Relaxed structures: MgCd4ZnTe6

The amount of Sb in MgCd4ZnTe6 was varied, by putting it in place of one Te atom (site 5 of 6) in cells of 48 and 12 atoms. In each cell the atoms and the lattice relaxed.

Sb substituting for Te (site 5 of 6) in MgCd4ZnTe6 (P3m1), 4.17% Sb, spin-polarized, relaxed in r2SCAN:
{"group": "P3m1", "cell": {"a": 9.102, "c": 22.645}, "sites": [["Cd", "1a", 0, 0, 0.333], ["Cd", "1a", 0, 0, 0.6709], ["Cd", "1b", "1/3", "2/3", 0.1629], ["Cd", "1b", "1/3", "2/3", 0.8383], ["Cd", "3d", 0.0001, 0.5, 0.3329], ["Cd", "3d", 0.3254, 0.1627, 0.8407], ["Cd", "3d", 0.3335, 0.1667, 0.1626], ["Cd", "3d", 0.501, 0.002, 0.6686], ["Mg", "1b", "1/3", "2/3", 0.5001], ["Mg", "3d", 0.334, 0.167, 0.4989], ["Sb", "1a", 0, 0, 0.7924], ["Te", "1a", 0, 0, 0.1178], ["Te", "1a", 0, 0, 0.4581], ["Te", "1b", "1/3", "2/3", 0.2878], ["Te", "1b", "1/3", "2/3", 0.6241], ["Te", "1b", "1/3", "2/3", 0.9645], ["Te", "3d", 0.0004, 0.5002, 0.1177], ["Te", "3d", 0.0008, 0.5004, 0.458], ["Te", "3d", 0.3329, 0.1664, 0.6224], ["Te", "3d", 0.3334, 0.1667, 0.2877], ["Te", "3d", 0.3343, 0.1671, 0.966], ["Te", "3d", 0.5012, 0.0025, 0.7943], ["Zn", "1a", 0, 0, 0.0003], ["Zn", "3d", 0.0009, 0.5004, 0.0002]]}

Sb substituting for Te (site 5 of 6) in MgCd4ZnTe6 (P3m1), 4.17% Sb, spin-polarized, relaxed in PBEsol:
{"group": "P3m1", "cell": {"a": 9.017, "c": 22.437}, "sites": [["Cd", "1a", 0, 0, 0.3325], ["Cd", "1a", 0, 0, 0.6711], ["Cd", "1b", "1/3", "2/3", 0.1627], ["Cd", "1b", "1/3", "2/3", 0.8383], ["Cd", "3d", 0.0001, 0.5, 0.3322], ["Cd", "3d", 0.3253, 0.1627, 0.8409], ["Cd", "3d", 0.3334, 0.1667, 0.1624], ["Cd", "3d", 0.501, 0.0021, 0.6694], ["Mg", "1b", "1/3", "2/3", 0.5006], ["Mg", "3d", 0.3343, 0.1671, 0.499], ["Sb", "1a", 0, 0, 0.7927], ["Te", "1a", 0, 0, 0.1177], ["Te", "1a", 0, 0, 0.4573], ["Te", "1b", "1/3", "2/3", 0.2874], ["Te", "1b", "1/3", "2/3", 0.6252], ["Te", "1b", "1/3", "2/3", 0.9644], ["Te", "3d", 0.0004, 0.5002, 0.1176], ["Te", "3d", 0.0011, 0.5005, 0.4571], ["Te", "3d", 0.3329, 0.1665, 0.6233], ["Te", "3d", 0.3333, 0.1666, 0.2873], ["Te", "3d", 0.3343, 0.1672, 0.9661], ["Te", "3d", 0.5014, 0.0028, 0.7948], ["Zn", "1a", 0, 0, 0.9999], ["Zn", "3d", 0.001, 0.5005, 0.9999]]}

Sb substituting for Te (site 5 of 6) in MgCd4ZnTe6 (P3m1), 16.7% Sb, spin-polarized, relaxed in r2SCAN:
12
Lattice="2.2549 -3.9056 0 2.2549 3.9056 0 0 0 22.9286" pbc="T T T"
Zn 2.255 -1.302 0.053
Te 2.255 -1.302 2.706
Cd 2.255 1.302 3.761
Te 2.255 1.302 6.583
Cd 2.255 -1.302 7.641
Te 2.255 -1.302 10.464
Mg 2.255 1.302 11.431
Te 2.255 1.302 14.223
Cd 2.255 -1.302 15.336
Sb 2.255 -1.302 18.133
Cd 2.255 1.302 19.337
Te 2.255 1.302 22.171

Sb substituting for Te (site 5 of 6) in MgCd4ZnTe6 (P3m1), 16.7% Sb, spin-polarized, relaxed in PBEsol:
12
Lattice="2.2326 -3.8669 0 2.2326 3.8669 0 0 0 22.7487" pbc="T T T"
Zn 2.233 -1.289 0.041
Te 2.233 -1.289 2.68
Cd 2.233 1.289 3.727
Te 2.233 1.289 6.52
Cd 2.233 -1.289 7.571
Te 2.233 -1.289 10.359
Mg 2.233 1.289 11.353
Te 2.233 1.289 14.132
Cd 2.233 -1.289 15.238
Sb 2.233 -1.289 18.004
Cd 2.233 1.289 19.185
Te 2.233 1.289 21.995
